Relaxed structures: PtAg4

In PtAg4, a fraction x of the Ag atoms was replaced by Cd. Every composition used one cell of 5 atoms with 4 of these sites, and the atoms and the lattice relaxed.

PtAg4 (I4/m), relaxed in PBEsol:
{"group": "I4/m", "cell": {"a": 6.327, "c": 4.053}, "sites": [["Ag", "8h", 0.1014, 0.7016, 0.5], ["Pt", "2a", 0, 0, 0]]}

PtAg4 (I4/m), relaxed in r2SCAN+D3(BJ):
{"group": "I4/m", "cell": {"a": 6.347, "c": 4.073}, "sites": [["Ag", "8h", 0.1014, 0.7015, 0.5], ["Pt", "2a", 0, 0, 0]]}

PtAg4 (I4/m), relaxed in HSE06:
{"group": "I4/m", "cell": {"a": 6.433, "c": 4.118}, "sites": [["Ag", "8h", 0.1019, 0.7026, 0.5], ["Pt", "2a", 0, 0, 0]]}

PtCdAg3 (Cm), relaxed in PBEsol:
{"group": "Cm", "cell": {"a": 8.952, "b": 4.098, "c": 6.339, "beta": 134.16}, "sites": [["Ag", "2a", 0.0979, 0.5, 0.7997], ["Ag", "2a", 0.2027, 0, 0.6007], ["Ag", "2a", 0.3012, 0.5, 0.404], ["Cd", "2a", 0.3971, 0, 0.1925], ["Pt", "2a", 0.0011, 0, 0.0031]]}

PtCdAg3 (Cm), relaxed in HSE06:
{"group": "Cm", "cell": {"a": 9.082, "b": 4.14, "c": 6.442, "beta": 133.86}, "sites": [["Ag", "2a", 0.098, 0.5, 0.8004], ["Ag", "2a", 0.2032, 0, 0.6007], ["Ag", "2a", 0.3011, 0.5, 0.4045], ["Cd", "2a", 0.3954, 0, 0.1882], ["Pt", "2a", 0.0023, 0, 0.0061]]}

PtCd2Ag2 (Cm), relaxed in PBEsol:
{"group": "Cm", "cell": {"a": 9.071, "b": 4.119, "c": 6.413, "beta": 134.1}, "sites": [["Ag", "2a", 0.1989, 0, 0.6005], ["Ag", "2a", 0.4019, 0, 0.201], ["Cd", "2a", 0.1088, 0.5, 0.8096], ["Cd", "2a", 0.2897, 0.5, 0.3957], ["Pt", "2a", 0.0006, 0, 0.9931]]}

PtCd2Ag2 (Cm), relaxed in r2SCAN+D3(BJ):
{"group": "Cm", "cell": {"a": 9.086, "b": 4.134, "c": 6.424, "beta": 134.04}, "sites": [["Ag", "2a", 0.1983, 0, 0.6], ["Ag", "2a", 0.402, 0, 0.2017], ["Cd", "2a", 0.1094, 0.5, 0.8103], ["Cd", "2a", 0.2893, 0.5, 0.3958], ["Pt", "2a", 0.0009, 0, 0.9922]]}

PtCd2Ag2 (Cm), relaxed in HSE06:
{"group": "Cm", "cell": {"a": 9.222, "b": 4.164, "c": 6.521, "beta": 134.09}, "sites": [["Ag", "2a", 0.1993, 0, 0.6011], ["Ag", "2a", 0.4014, 0, 0.2004], ["Cd", "2a", 0.111, 0.5, 0.8131], ["Cd", "2a", 0.287, 0.5, 0.395], ["Pt", "2a", 0.0013, 0, 0.9903]]}

PtCd3Ag (Cm), relaxed in PBEsol:
{"group": "Cm", "cell": {"a": 8.928, "b": 4.176, "c": 6.363, "beta": 131.32}, "sites": [["Ag", "2a", 0.3039, 0.5, 0.4023], ["Cd", "2a", 0.1023, 0.5, 0.8173], ["Cd", "2a", 0.2027, 0, 0.5902], ["Cd", "2a", 0.3976, 0, 0.1925], ["Pt", "2a", 0.4936, 0.5, 0.9976]]}

PtCd3Ag (Cm), relaxed in HSE06:
{"group": "Cm", "cell": {"a": 9.013, "b": 4.254, "c": 6.395, "beta": 130.72}, "sites": [["Ag", "2a", 0.3055, 0.5, 0.405], ["Cd", "2a", 0.1036, 0.5, 0.8223], ["Cd", "2a", 0.2025, 0, 0.5871], ["Cd", "2a", 0.3965, 0, 0.1889], ["Pt", "2a", 0.4919, 0.5, 0.9968]]}

PtCd4 (I4/m), relaxed in PBEsol:
{"group": "I4/m", "cell": {"a": 6.655, "c": 4.159}, "sites": [["Cd", "8h", 0.1041, 0.707, 0.5], ["Pt", "2a", 0, 0, 0]]}

PtCd4 (I4/m), relaxed in r2SCAN+D3(BJ):
{"group": "I4/m", "cell": {"a": 6.662, "c": 4.174}, "sites": [["Cd", "8h", 0.1042, 0.7068, 0.5], ["Pt", "2a", 0, 0, 0]]}

PtCd4 (I4/m), relaxed in HSE06:
{"group": "I4/m", "cell": {"a": 6.726, "c": 4.235}, "sites": [["Cd", "8h", 0.1054, 0.708, 0.5], ["Pt", "2a", 0, 0, 0]]}
